Relaxed structures: ZrPdSn

Superlattices of ZrPdSn and HfPdSn were built with (001) interfaces. Each has n planes of Zr and then n of Hf, and n was varied. Each stands free: its atoms and lattice relaxed, so the two kinds of layer share one in-plane lattice. The two pure crystals are given unstrained, in the same structure.

HfZrPd2Sn2 (P-4m2), 2 + 2 superlattice, relaxed in PBEsol (VASP):
{"group": "P-4m2", "cell": {"a": 4.45, "c": 12.587}, "sites": [["Hf", "2g", 0, 0.5, 0.6246], ["Pd", "1a", 0, 0, 0], ["Pd", "1d", 0, 0, 0.5], ["Pd", "2f", 0.5, 0.5, 0.2521], ["Sn", "2g", 0, 0.5, 0.3759], ["Sn", "2g", 0, 0.5, 0.8741], ["Zr", "2g", 0, 0.5, 0.1253]]}
